Computed properties of La2GaAlO6 (R-3)

This crystal was derived from In3AlO6 (R3; itself made from In2O3 by substitution) by replacing 33.3% of the In by Ga in an ordered pattern, then replacing In by La.

The geometry is from PBEsol (our DFT code, 420 eV cutoff) under symmetry constraints. Single-point runs followed with the hybrid HSE06 (our DFT code) and r2SCAN+rVV10 (our DFT code). Values from the machine-learned potential SevenNet-0+D3(BJ) follow a separate relaxation.

Computing times, on virtual CPUs of a shared Intel Xeon (Granite Rapids) server
Method | k-points | One run
PBEsol (our DFT code) | 6×6×6 | 60 s on 1 CPU
r2SCAN+rVV10 (our DFT code) | 6×6×6 | 48 s on 1 CPU
HSE06 (our DFT code) | 4×4×4 | 3.1 min on 1 CPU
SevenNet-0+D3(BJ) | n/a | under 1 s on 1 CPU
One run is the wall time to compute the 10-atom cell from scratch, at fixed geometry with those k-points, plus any analysis of its bands, orbitals and charges, which differs between methods.

The crystal is trigonal, R-3 (No. 148, hexagonal axes), with a = 5.438 Å, c = 13.165 Å. Its sites are O 18f (0.1104, 0.3267, 0.0821); Al 3a (0, 0, 0); Ga 3b (0, 0, 1/2); La 6c (0, 0, 0.2498). La has 3 O at 2.43 Å; Al has 6 O at 1.90 Å; Ga has 6 O at 1.97 Å.

Property | Method and value
Band gap (eV) | PBEsol gives 4.27, HSE06 gives 5.95, r2SCAN+rVV10 gives 4.86
Formation energy (eV/atom) | PBEsol gives −3.082, SevenNet-0+D3(BJ) gives −3.138
Volume per atom (Å³) | PBEsol gives 11.24, SevenNet-0+D3(BJ) gives 11.40
Bulk modulus (GPa) | SevenNet-0+D3(BJ) gives 172
Harmonic-mean electron mass (m_e) | PBEsol gives 1.482, r2SCAN+rVV10 gives 1.331

In PBEsol the gap is indirect; the valence edge is mainly O p; the conduction edge is mainly La d and La f. The hybrid HSE06@PBE in the program GPAW has no result, as it didn't converge within the allowed steps.

At 0 K, SevenNet-0+D3(BJ) finds no imaginary vibration in a supercell of 80 atoms.